Trigonal BaAlAsPO8 from first principles

BaAlAsPO8 was derived from BaAlP2O8 (P-3m1) by replacing 50% of the P by As in an ordered pattern.

Structure relaxed by r2SCAN in our DFT code. Relaxed separately: the hybrid HSE06 (our DFT code) and the hybrid HISS+SOC (our DFT code).

Computing times, on virtual CPUs of a shared AMD EPYC server
Method | k-points | One run
r2SCAN (our DFT code) | 8×8×5 | 76 s on 1 CPU
TASK (VASP) | 8×8×5 | not given
LAK (VASP) | 8×8×5 | not given
HSE06 (our DFT code) | 8×8×5 | 69 s on 8 CPUs
HISS+SOC (our DFT code) | 8×8×5 | 8.8 min on 16 CPUs
One run is the wall time to compute the 12-atom cell from scratch, at fixed geometry with those k-points, plus any analysis of its bands, orbitals and charges, which differs between methods.

A machine-learned potential finds that this structure, once disturbed, distorts and gains at least 14 meV per atom. The formation energy's elemental references include orthorhombic P. HSE06 tends to make a metal's bands too wide and its moments too large, so a GGA is often nearer to measurement. HISS+SOC tends to make a metal's bands too wide and its moments too large, so a GGA is often nearer to measurement. HISS is a doubly range-separated hybrid on PBE, with exact exchange only at middle range. The density of states is a broadened average over interpolated bands, and can be 20% or more from the value at the Fermi level itself.

Trigonal, P3m1 (No. 156), with a = 5.190 Å, c = 7.286 Å
O 1b (1/3, 2/3, 0.045), 1c (2/3, 1/3, 0.934), 3d (0.1574, 0.3148, 0.345), 3d (0.3414, 0.1707, 0.659)
Al 1a (0, 0, 0.510)
As 1b (1/3, 2/3, 0.275)
P 1c (2/3, 1/3, 0.724)
Ba 1a (0, 0, 0.000)

At 0 K, PBEsol in our DFT code finds it unstable, with imaginary vibration at the zone centre (down to 82i cm⁻¹).

Property | Method and value
Formation energy (eV/atom) | r2SCAN gives −2.364, HSE06 gives −2.193
Volume per atom (Å³) | r2SCAN gives 14.17, HSE06 gives 14.27, HISS+SOC gives 14.04
Bulk modulus (GPa) | r2SCAN gives 78
Density of states within 0.4 eV of E_F (states/eV per atom) | r2SCAN gives 0.53, HSE06 gives 0.45, HISS+SOC gives 0.43
Shear modulus (GPa) | r2SCAN gives 40
Debye temperature from elasticity (K) | r2SCAN gives 437

It has no band gap in r2SCAN, and the states at the Fermi level are mainly O p. It has none in HSE06 or HISS+SOC either.